InSbTe2 (P21/m)

The starting structure is a calculated one from the Alexandria database (agm005757507).

Our DFT code relaxed the cell in rVV10, with our DFT code's soft PAW datasets, plane waves to 420 eV, Gaussian smearing of 0.02 eV. A copy was also relaxed with r2SCAN+rVV10 (our DFT code) and BEEF-vdW (VASP).

Computing times, on virtual CPUs of a shared Intel Xeon server
Method | k-points | One run
rVV10 (our DFT code) | 6×6×2 | 70 s on 1 CPU
BEEF-vdW (VASP) | 6×6×2 | not given
r2SCAN+rVV10 (our DFT code) | 6×6×2 | 50 s on 1 CPU
HISS (our DFT code) | 5×5×2 | 1.7 min on 2 CPUs
HSE06 (VASP) | 5×5×2 | not given
One run is the wall time to compute the 8-atom cell from scratch, at fixed geometry with those k-points, plus any analysis of its bands, orbitals and charges, which differs between methods. Semilocal runs correct the energies, forces and stresses of HISS (our DFT code) and HSE06 (VASP) for a coarse k-mesh, and a single run's time leaves them out.

BEEF-vdW is a GGA with nonlocal correlation for dispersion forces, fitted with surface chemistry in mind. The geometry comes from the rVV10 functional, which tends to make lattice constants too large, by up to about 3%.

The crystal is monoclinic (P21/m). Its primitive cell in POSCAR format:
InSbTe2
1.0
4.55 0 0.0176
0 4.5707 0
-2.1864 0 12.8334
In Sb Te
2 2 4
Direct
0.0758 0.25 0.1229
0.9242 0.75 0.8771
0.3178 0.25 0.6434
0.6822 0.75 0.3566
0.1958 0.25 0.3766
0.8042 0.75 0.6234
0.4201 0.25 0.8671
0.5799 0.75 0.1329

In has 5 Te at 3.23 to 3.26 Å; Sb has 6 Te at 2.87 to 3.43 Å.

Property | rVV10 | r2SCAN+rVV10 | BEEF-vdW
Formation energy (eV/atom) | −0.154 | −0.174 | −0.157
Volume per atom (Å³) | 33.38 | 31.34 | 34.11
Bulk modulus (GPa) | n/a | 35 | n/a
Shear modulus (GPa) | n/a | 14 | n/a
Highest TO phonon at Γ (cm⁻¹) | 131 | 144 | 139

It has no band gap in rVV10. It has none in HISS or HSE06 either.

At 0 K, rVV10 finds almost no stiffness against one strain, though r2SCAN+rVV10 finds no imaginary vibration at the zone centre.